Crystal record: MgSc2Ir (P4/mmm)

MgSc2Ir was modelled from MgSc2Ni (P4/mmm) by replacing Ni by Ir.

PBEsol: plane-wave DFT (our DFT code), gave the structure
HSE06: hybrid DFT (our DFT code), relaxed for itself

Computing times, on virtual CPUs of a shared AMD EPYC server
Method | k-points | One run
PBEsol (our DFT code) | 11×11×5 | 23 s on 1 CPU
r2SCAN (our DFT code) | 11×11×5 | 29 s on 1 CPU
SCAN+rVV10 (VASP) | 11×11×5 | not given
HSE06 (our DFT code) | 9×9×4 | 44 s on 2 CPUs
HSE03+SOC (our DFT code) | 9×9×4 | 82 s on 8 CPUs
One run is the wall time to compute the 4-atom cell from scratch, at fixed geometry with those k-points, plus any analysis of its bands, orbitals and charges, which differs between methods.

PBEsol: This metal's shear constants change too much with the k-mesh or smearing to give. The plasma energy is the unscreened one, from the bands' slopes on the Fermi surface, which was sampled on a fine grid of its own, and not on the k-mesh. It is not the plasmon's energy, which is shifted by transitions between bands. Among metals that have been measured, Drude fits to optical data mostly come within 10% of such values for simple and noble metals. They are up to about 40% lower for transition metals and their compounds, and lower still for strongly correlated ones. The mean over directions is a root mean square. Spin-orbit coupling can matter with Ir: in tests on metals with 5d elements, it lowered the plasma energy by 5% typically and 17% at most. The product ρλ of resistivity and mean free path follows from the Fermi surface alone, which was sampled on a fine grid of its own, and not on the k-mesh. It assumes one mean free path λ for all electrons, and gives neither ρ nor λ by itself. The smaller it is, the less resistivity a thin film's or wire's surfaces add. As a guide to real films it is rough: among metals that have been measured, fits to resistivity against thickness match it for some, and are larger for most, at times tenfold. The mean over directions is a harmonic one. Spin-orbit coupling can matter with Ir: in tests on W and Pt, it raised ρλ by 10 to 25%. HSE06 tends to make a metal's bands too wide and its moments too large, so a GGA is often nearer to measurement.

The crystal is tetragonal (P4/mmm). Its primitive cell in JSON:
{"lattice_angstrom": [[3.1046, 0.0, 0.0], [0.0, 3.1046, 0.0], [0.0, 0.0, 8.2676]], "species": ["Mg", "Sc", "Sc", "Ir"], "fractional": [[0.5, 0.5, 0.0], [0.0, 0.0, 0.3], [0.0, 0.0, 0.7], [0.5, 0.5, 0.5]]}

Property | Method and value
Formation energy (eV/atom) | PBEsol gives −0.539, HSE06 gives −0.670
Volume per atom (Å³) | PBEsol gives 19.92, HSE06 gives 20.70
Drude plasma energy (mean over directions), in eV | PBEsol gives 4.31
Resistivity times mean free path, ρλ (mean over directions), in 10⁻¹⁶ Ω m² | PBEsol gives 13.6

It has no band gap in PBEsol, and the states at the Fermi level are mainly Sc d. It has none in HSE06 or HSE03+SOC either. The machine-learned potential MACE-MPA-0 has no result, as it relaxes the crystal to another structure.

At 0 K, PBEsol finds an imaginary vibration in a supercell of 200 atoms, which may only come from too few k-points, though PBEsol in the program VASP finds no imaginary vibration at the zone centre.